Relaxed structures: SnO2

Biaxial strain was applied to SnO2 in the (001) plane. Positive strain is tensile. The atoms and the rest of the lattice relaxed, so that the only stress is the imposed one.

SnO2 (P42/mnm), relaxed in PBE+D3(BJ) (CP2K):
{"group": "P4_2/mnm", "cell": {"a": 4.812, "c": 3.267}, "sites": [["O", "4f", 0.1929, 0.8071, 0.5], ["Sn", "2a", 0, 0, 0]]}

SnO2 (P42/mnm), -1% biaxial strain in the (001) plane, relaxed in PBEsol (GPAW):
{"group": "P4_2/mnm", "cell": {"a": 4.714, "c": 3.23}, "sites": [["O", "4f", 0.1936, 0.8064, 0.5], ["Sn", "2a", 0, 0, 0]]}

SnO2 (P42/mnm), -1% biaxial strain in the (001) plane, relaxed in PBE+D3(BJ) (CP2K):
{"group": "P4_2/mnm", "cell": {"a": 4.763, "c": 3.289}, "sites": [["O", "4f", 0.193, 0.807, 0.5], ["Sn", "2a", 0, 0, 0]]}

SnO2 (P42/mnm), +1% biaxial strain in the (001) plane, relaxed in PBEsol (GPAW):
{"group": "P4_2/mnm", "cell": {"a": 4.809, "c": 3.184}, "sites": [["O", "4f", 0.1937, 0.8063, 0.5], ["Sn", "2a", 0, 0, 0]]}

SnO2 (P42/mnm), +1% biaxial strain in the (001) plane, relaxed in PBE+D3(BJ) (CP2K):
{"group": "P4_2/mnm", "cell": {"a": 4.86, "c": 3.247}, "sites": [["O", "4f", 0.1928, 0.8072, 0.5], ["Sn", "2a", 0, 0, 0]]}

SnO2 (P42/mnm), +2% biaxial strain in the (001) plane, relaxed in PBEsol (GPAW):
{"group": "P4_2/mnm", "cell": {"a": 4.857, "c": 3.164}, "sites": [["O", "4f", 0.1935, 0.8065, 0.5], ["Sn", "2a", 0, 0, 0]]}

SnO2 (P42/mnm), +2% biaxial strain in the (001) plane, relaxed in SCAN (VASP):
{"group": "P4_2/mnm", "cell": {"a": 4.849, "c": 3.156}, "sites": [["O", "4f", 0.1938, 0.8062, 0.5], ["Sn", "2a", 0, 0, 0]]}

SnO2 (P42/mnm), +2% biaxial strain in the (001) plane, relaxed in PBE+D3(BJ) (CP2K):
{"group": "P4_2/mnm", "cell": {"a": 4.908, "c": 3.229}, "sites": [["O", "4f", 0.1925, 0.8075, 0.5], ["Sn", "2a", 0, 0, 0]]}

SnO2 (P42/mnm), +2% biaxial strain in the (001) plane, other dimensions held, relaxed in PBEsol (GPAW):
{"group": "P4_2/mnm", "cell": {"a": 4.857, "c": 3.206}, "sites": [["O", "4f", 0.1929, 0.8071, 0.5], ["Sn", "2a", 0, 0, 0]]}

SnO2 (P42/mnm), +2% biaxial strain in the (001) plane, other dimensions held, relaxed in PBE+D3(BJ) (CP2K):
{"group": "P4_2/mnm", "cell": {"a": 4.908, "c": 3.267}, "sites": [["O", "4f", 0.1921, 0.8079, 0.5], ["Sn", "2a", 0, 0, 0]]}
